Monoclinic Y4SeS4 from first principles

This crystal was built from Sc4SeS4 (C2/m) by replacing Sc by Y.

VASP relaxed the cell in r2SCAN, with PBE PAW potentials (S, Se, Y_sv), a 450 eV cutoff, Gaussian smearing of 0.1 eV. A copy was also relaxed with PBEsol (VASP) and the machine-learned potential PET-MAD-S 1.6.

Computing times, on virtual CPUs of a shared AMD EPYC server
Method | k-points | One run
r2SCAN (VASP) | 9×9×9 | 3.5 min on 16 CPUs
PBEsol (VASP) | 9×9×9 | 2.7 min on 12 CPUs
PET-MAD-S 1.6 | n/a | under 1 s on 1 CPU
One run is the wall time to compute the 9-atom cell from scratch, at fixed geometry with those k-points, plus any analysis of its bands, orbitals and charges, which differs between methods.

The formation energy's elemental references include the S8 molecule. The density of states is a broadened average over interpolated bands, and can be 20% or more from the value at the Fermi level itself.

Property | r2SCAN | PBEsol | PET-MAD-S 1.6
Formation energy (eV/atom) | −2.319 | −2.090 | −2.334
Volume per atom (Å³) | 24.35 | 23.42 | 24.47
Bulk modulus (GPa) | n/a | n/a | 58
Density of states at E_F (states/eV per atom) | 0.39 | 0.37 | n/a

It has no band gap in r2SCAN, and the states at the Fermi level are mainly Y d.

At 0 K, PET-MAD-S 1.6 finds no imaginary vibration in a supercell of 36 atoms.

The crystal is monoclinic (C2/m). Its primitive cell in POSCAR format:
Y4SeS4
1.0
0 -3.9462 0
-6.5991 1.9731 0.0122
-1.6689 1.9731 -8.414
S Y Se
4 4 1
Direct
0.7979 0.3992 0.1966
0.2021 0.6008 0.8034
0.607 0.8225 0.3916
0.393 0.1775 0.6084
0.7892 0.8883 0.6901
0.2108 0.1117 0.3099
0.5998 0.3117 0.888
0.4002 0.6883 0.112
0 0 0